Relaxed structures: HfMn2Pt9

One point defect at a time was put into HfMn2Pt9: Mn vacancy; Pt vacancy (site 2 of 4); Pt vacancy (site 4 of 4). The perfect cell has 24 atoms. Its lattice was held, and the atoms relaxed.

HfMn2Pt9 (P4/mmm), spin-polarized, relaxed in PBEsol:
{"group": "P4/mmm", "cell": {"a": 3.916, "c": 11.723}, "sites": [["Hf", "1a", 0, 0, 0], ["Mn", "2g", 0, 0, 0.3388], ["Pt", "1c", 0.5, 0.5, 0], ["Pt", "2e", 0, 0.5, 0.5], ["Pt", "2h", 0.5, 0.5, 0.3357], ["Pt", "4i", 0, 0.5, 0.1713]]}

A neutral Mn vacancy in HfMn2Pt9 (P4/mmm), 24-atom cell, spin-polarized, relaxed in r2SCAN:
{"group": "I4mm", "cell": {"a": 5.584, "c": 23.623}, "sites": [["Hf", "2a", 0, 0, 0.0007], ["Hf", "2a", 0, 0, 0.5032], ["Mn", "2a", 0, 0, 0.33], ["Mn", "2a", 0, 0, 0.6693], ["Mn", "2a", 0, 0, 0.8277], ["Pt", "4b", 0, 0.5, 0.0006], ["Pt", "4b", 0, 0.5, 0.1675], ["Pt", "4b", 0, 0.5, 0.3317], ["Pt", "8c", 0.2474, 0.2474, 0.248], ["Pt", "8c", 0.2483, 0.2483, 0.0868], ["Pt", "8c", 0.2496, 0.2496, 0.4152]]}

A neutral Mn vacancy in HfMn2Pt9 (P4/mmm), 24-atom cell, spin-polarized, relaxed in PBEsol:
{"group": "I4mm", "cell": {"a": 5.538, "c": 23.446}, "sites": [["Hf", "2a", 0, 0, 0.0008], ["Hf", "2a", 0, 0, 0.503], ["Mn", "2a", 0, 0, 0.3296], ["Mn", "2a", 0, 0, 0.6694], ["Mn", "2a", 0, 0, 0.8279], ["Pt", "4b", 0, 0.5, 0.0005], ["Pt", "4b", 0, 0.5, 0.1679], ["Pt", "4b", 0, 0.5, 0.3314], ["Pt", "8c", 0.2483, 0.2483, 0.2484], ["Pt", "8c", 0.2487, 0.2487, 0.0873], ["Pt", "8c", 0.2497, 0.2497, 0.4144]]}

A neutral Pt vacancy (site 2 of 4) in HfMn2Pt9 (P4/mmm), 24-atom cell, spin-polarized, relaxed in r2SCAN:
{"group": "Fmmm", "cell": {"a": 7.897, "b": 7.897, "c": 23.623}, "sites": [["Hf", "8d", 0.25, 0, 0.25], ["Mn", "16n", 0.2397, 0, 0.0782], ["Pt", "4b", 0, 0, 0.5], ["Pt", "8c", 0, 0.25, 0.25], ["Pt", "8e", 0.25, 0.25, 0], ["Pt", "8i", 0, 0, 0.1635], ["Pt", "8i", 0, 0, 0.3338], ["Pt", "16j", 0.25, 0.25, 0.1639], ["Pt", "16m", 0, 0.2468, 0.419]]}

A neutral Pt vacancy (site 2 of 4) in HfMn2Pt9 (P4/mmm), 24-atom cell, spin-polarized, relaxed in PBEsol:
{"group": "Fmmm", "cell": {"a": 7.832, "b": 7.832, "c": 23.446}, "sites": [["Hf", "8d", 0.25, 0, 0.25], ["Mn", "16n", 0.2421, 0, 0.0783], ["Pt", "4b", 0, 0, 0.5], ["Pt", "8c", 0, 0.25, 0.25], ["Pt", "8e", 0.25, 0.25, 0], ["Pt", "8i", 0, 0, 0.1628], ["Pt", "8i", 0, 0, 0.335], ["Pt", "16j", 0.25, 0.25, 0.1633], ["Pt", "16m", 0, 0.2495, 0.4194]]}

A neutral Pt vacancy (site 4 of 4) in HfMn2Pt9 (P4/mmm), 24-atom cell, spin-polarized, relaxed in r2SCAN:
23
Lattice="-3.9485 3.9485 0 -3.9485 -3.9485 0 3.9485 0 11.8114" pbc="T T T"
Hf -3.948 -3.909 0.043
Pt -1.976 -1.974 0.03
Hf -3.948 -0.04 0.043
Pt -1.972 1.974 0.03
Pt -5.923 0 2.005
Pt -1.974 0 2.005
Pt -3.948 1.974 2.008
Pt -1.969 -1.974 3.911
Pt -1.979 1.974 3.911
Mn -3.948 -0.049 3.958
Mn 0 0.049 3.958
Pt -3.948 -1.974 5.871
Pt 0 -1.974 5.92
Pt -5.923 0 5.876
Pt -1.974 0 5.876
Mn -3.948 -0.005 7.808
Mn 0 0.005 7.808
Pt -1.968 -1.974 7.858
Pt -1.98 1.974 7.858
Pt 0 -1.974 9.838
Pt -1.974 0 9.842
Pt 1.974 0 9.842
Pt 0 1.974 9.793

A neutral Pt vacancy (site 4 of 4) in HfMn2Pt9 (P4/mmm), 24-atom cell, spin-polarized, relaxed in PBEsol:
23
Lattice="-3.9159 3.9159 0 -3.9159 -3.9159 0 3.9159 0 11.7229" pbc="T T T"
Pt -5.864 1.958 0.025
Pt -1.968 1.958 0.025
Hf -3.916 -3.866 0.051
Hf -3.916 -0.05 0.051
Pt -5.874 0 2.004
Pt -1.958 0 2.004
Pt -3.916 1.958 2.013
Pt -1.972 -1.958 3.889
Mn -3.916 -0.04 3.934
Mn 0 0.04 3.934
Pt -1.944 1.958 3.889
Pt -3.916 -1.958 5.831
Pt -5.874 0 5.833
Pt -1.958 0 5.833
Pt 0 -1.958 5.866
Mn -3.916 -0.004 7.75
Mn 0 0.004 7.75
Pt -1.952 -1.958 7.791
Pt -1.964 1.958 7.791
Pt -1.958 0 9.75
Pt 1.958 0 9.75
Pt 0 1.958 9.709
Pt 0 -1.958 9.751
